Relaxed structures: TaPF

In TaPF, every P atom was replaced by N, As or Sb. Each began in the structure of TaPF, and the atoms and the lattice relaxed within its symmetry.

TaPF (P3m1), unstable to distortion according to a learned potential, relaxed in PBE+D3(BJ) (GPAW) (doubtful):
{"group": "P3m1", "cell": {"a": 3.233, "c": 5.399}, "sites": [["F", "1a", 0, 0, 0.7445], ["P", "1c", "2/3", "1/3", 0.2726], ["Ta", "1b", "1/3", "2/3", 0.9829]]}

TaNF (P3m1), unstable to distortion according to a learned potential, relaxed in PBE+D3(BJ) (GPAW) (doubtful):
{"group": "P3m1", "cell": {"a": 3.163, "c": 4.646}, "sites": [["F", "1a", 0, 0, 0.7456], ["N", "1c", "2/3", "1/3", 0.2136], ["Ta", "1b", "1/3", "2/3", 0.0408]]}

TaAsF (P3m1), held on the lattice of TaPF, relaxed in PBE+D3(BJ) (GPAW) (doubtful):
{"group": "P3m1", "cell": {"a": 3.233, "c": 5.399}, "sites": [["As", "1c", "2/3", "1/3", 0.2911], ["F", "1a", 0, 0, 0.7382], ["Ta", "1b", "1/3", "2/3", 0.9707]]}
